Relaxed structures: ScCuSnS3

One point defect at a time was put into ScCuSnS3: Cu interstitial; Sn interstitial; He interstitial. The perfect cell has 36 atoms. Its lattice was held, and the atoms relaxed.

A neutral Cu interstitial in ScCuSnS3 (P21/m), 36-atom cell, relaxed in r2SCAN:
37
Lattice="-5.6717 0 6.4026 5.8749 0 6.416 0 9.764 0" pbc="T T T"
Sc -0.033 0.023 0.069
S 0.003 7.325 0.906
Sn -2.032 6.649 3.029
Sn 1.721 7.977 3.045
Sn 0.446 2.876 3.379
S 0.06 5.339 4.657
S -3.77 5.369 4.656
S -3.873 9.227 4.694
S 0.112 9.186 4.743
S 3.92 9.251 4.724
S 3.882 5.425 4.795
S -1.842 2.331 5.46
S 2.005 2.436 5.553
Cu -3.766 7.274 5.919
Cu 0.1 7.273 5.966
Cu 3.917 7.35 5.995
Sc -1.854 4.789 6.295
Sc 1.962 4.872 6.433
Sc -1.897 9.66 6.364
Sc 2.012 9.738 6.433
Cu 0.106 2.428 6.849
Cu 3.999 2.371 6.83
Cu -3.669 2.459 6.865
S -1.83 7.221 7.242
S 1.997 7.295 7.351
S 0.004 0.449 8.094
S -3.743 0.498 8.092
S 3.887 0.526 8.143
S -0.02 4.3 8.131
S 3.925 4.335 8.111
S -3.764 4.36 8.099
Cu -1.923 5.632 8.981
Sn 2.525 2.223 9.636
Sn -1.27 2.358 9.647
Sn 0.15 7.932 9.603
S 0.215 2.446 11.946
Sc 0.19 4.909 12.768

A neutral Cu interstitial in ScCuSnS3 (P21/m), 36-atom cell, relaxed in PBEsol:
37
Lattice="-5.5546 0 6.3317 5.6879 0 6.2869 0 9.5568 0" pbc="T T T"
Sc -0.011 0.037 0.052
S 0.024 7.177 0.969
Sn 0.135 2.354 3.099
Sn -1.861 6.736 3.086
Sn 1.779 7.549 3.18
S 0.064 5.294 4.526
S -3.728 5.274 4.55
S -3.735 9.049 4.628
S 0.073 9.066 4.615
S 3.789 9.097 4.602
S 3.793 5.337 4.704
S -1.816 2.318 5.283
S 1.916 2.403 5.356
Cu -3.691 7.141 5.87
Cu 0.059 7.148 5.856
Cu 3.807 7.226 5.919
Sc -1.815 4.708 6.175
Sc -5.523 4.782 6.34
Sc 1.885 4.791 6.31
Sc -1.818 9.5 6.287
Sc 1.94 0.042 6.354
Cu -3.63 2.369 6.727
Cu 0.034 2.367 6.716
Cu 3.827 2.377 6.704
S -1.813 7.101 7.207
S 1.909 7.185 7.268
S 0.025 0.477 8.035
S -3.649 4.216 8.02
S 0.024 4.211 8.008
S 3.806 4.281 8.012
S -3.646 0.489 8.059
S 3.815 0.564 8.059
Cu -1.807 5.409 8.836
Sn 2.092 2.421 9.403
Sn -1.676 2.143 9.506
Sn 0.194 7.568 9.502
S 0.136 2.397 11.666

A neutral Sn interstitial in ScCuSnS3 (P21/m), 36-atom cell, relaxed in r2SCAN:
37
Lattice="-5.6717 0 6.4026 5.8749 0 6.416 0 9.764 0" pbc="T T T"
Sc 0.011 0.073 0.167
Sc 0.09 4.926 0.233
S 0.051 7.389 0.93
Sn -2.662 7.468 3.366
Sn 0.197 2.029 3.458
Sn 0.251 7.397 3.752
Cu -1.841 4.057 3.966
S 0.052 5.114 4.855
S -3.691 5.398 4.865
S 4.038 5.419 4.949
S -3.668 9.448 4.919
S 4.019 9.438 4.886
S 0.037 9.717 4.947
S 2.06 2.536 5.625
S -1.831 2.597 5.823
Cu -3.778 7.36 6.015
Cu 4.028 7.512 6.14
Sc 2.099 0.149 6.495
Sc 2.039 4.894 6.517
Sc -1.795 5.031 6.632
Sc -1.814 0.245 6.686
S 1.787 7.403 6.674
S -1.672 7.517 6.931
Cu 3.974 2.501 7.013
Cu 0.16 2.556 7.043
Cu -3.743 2.564 7.148
S 3.943 4.451 8.188
S -3.771 0.573 8.319
S 0.252 0.617 8.292
S 3.959 0.595 8.294
S 0.167 4.538 8.315
S -3.621 4.509 8.368
Sn 0.468 7.228 8.927
Sn -2.474 7.525 9.643
Sn 1.976 1.909 9.876
Sn -1.755 3.227 9.927
S 0.273 2.518 12.143

A neutral Sn interstitial in ScCuSnS3 (P21/m), 36-atom cell, relaxed in PBEsol:
37
Lattice="-5.5546 0 6.3317 5.6879 0 6.2869 0 9.5568 0" pbc="T T T"
Sc 0.037 0.044 0.183
Sc 0.09 4.862 0.201
S 0.068 7.238 1.042
Sn -2.667 7.374 3.124
Sn 0.185 2.187 3.326
Cu -1.963 4.079 3.955
Sn 0.093 7.245 3.969
S 3.906 9.224 4.746
S 0.034 0.086 4.83
S 0.065 4.85 4.754
S -3.672 5.34 4.79
S 3.904 5.327 4.773
S -3.619 9.221 4.839
S 2.021 2.46 5.521
S -1.832 2.512 5.71
Cu 3.944 7.314 5.979
Cu -3.649 7.221 6.066
Sc 2.028 0.132 6.395
Sc 1.99 4.778 6.403
Sc -1.791 0.2 6.573
Sc -1.768 4.848 6.589
S 1.711 7.233 6.561
S -1.419 7.297 6.554
Cu 3.864 2.432 6.906
Cu 0.142 2.475 6.926
Cu -3.646 2.504 7.088
S 3.83 4.372 8.067
S 3.837 0.546 8.206
S 0.179 0.561 8.205
S 0.172 4.383 8.236
S -3.647 0.521 8.267
S -3.578 4.432 8.311
Sn 0.15 7.149 8.806
Sn -2.721 7.439 9.437
Sn 1.909 1.94 9.704
Sn -1.694 3.014 9.775
S 0.221 2.458 11.949

A neutral He interstitial in ScCuSnS3 (P21/m), 36-atom cell, relaxed in r2SCAN:
37
Lattice="-5.6717 0 6.4026 5.8749 0 6.416 0 9.764 0" pbc="T T T"
S 0.009 7.343 0.806
Sn -2.004 7.824 2.866
Sn 1.962 7.856 2.894
Sn 0.083 3.222 3.219
S 0.099 9.184 4.546
S -3.824 5.358 4.623
S 3.961 5.325 4.691
S 0.107 5.41 4.661
S 3.866 9.231 4.655
S -3.671 9.267 4.661
S -1.897 2.419 5.369
S 2.073 2.415 5.393
Cu -3.73 7.257 5.844
Cu 3.922 7.245 5.881
Cu 0.095 7.365 5.879
Sc 2.035 4.832 6.331
Sc -1.857 4.865 6.28
Sc -1.76 9.73 6.307
Sc 1.962 9.742 6.307
Cu 0.093 2.348 6.534
Cu 3.926 2.446 6.789
Cu -3.747 2.452 6.775
S -1.825 7.285 7.177
S 2.024 7.291 7.216
S 0.092 0.631 7.929
S 0.075 4.164 7.91
S -3.67 0.487 8.031
S 3.905 0.471 8.038
S -3.757 4.333 8.018
S 3.986 4.296 8.077
Sn 0.096 6.215 9.394
He 0.258 8.697 9.588
Sn -1.782 1.845 9.724
Sn 2.2 1.933 9.76
S 0.188 2.357 11.864
Sc 0.204 9.74 12.749
Sc 0.197 4.839 12.773

A neutral He interstitial in ScCuSnS3 (P21/m), 36-atom cell, relaxed in PBEsol:
37
Lattice="-5.5546 0 6.3317 5.6879 0 6.2869 0 9.5568 0" pbc="T T T"
S 0.005 7.144 0.845
Sn 1.942 7.545 2.978
Sn -1.908 7.559 3.003
Sn 0.047 2.973 3.18
S 3.807 5.201 4.546
S 0.053 5.308 4.521
S 0.049 8.998 4.463
S 3.741 9.042 4.538
S -3.717 5.211 4.56
S -3.625 9.059 4.586
S -1.906 2.362 5.245
S 2.006 2.362 5.236
Cu -3.681 7.112 5.783
Cu 3.804 7.104 5.762
Cu 0.066 7.197 5.818
Sc -1.825 4.747 6.202
Sc 1.941 4.746 6.197
Sc -1.793 9.528 6.236
Sc 1.923 9.527 6.212
Cu 0.053 2.317 6.354
Cu -3.692 2.374 6.699
Cu 3.817 2.374 6.662
S -1.806 7.121 7.145
S 1.946 7.126 7.138
S 0.077 0.666 7.814
S 0.068 4.033 7.848
S 3.791 0.465 7.94
S -3.64 0.469 7.978
S -3.644 4.222 7.983
S 3.791 4.207 7.968
Sn 0.08 6.173 9.225
Sn -1.806 2.029 9.438
Sn 2.037 2.103 9.398
He 0.149 8.565 9.399
S 0.124 2.324 11.632
Sc 0.133 9.513 12.547
Sc 0.13 4.724 12.586
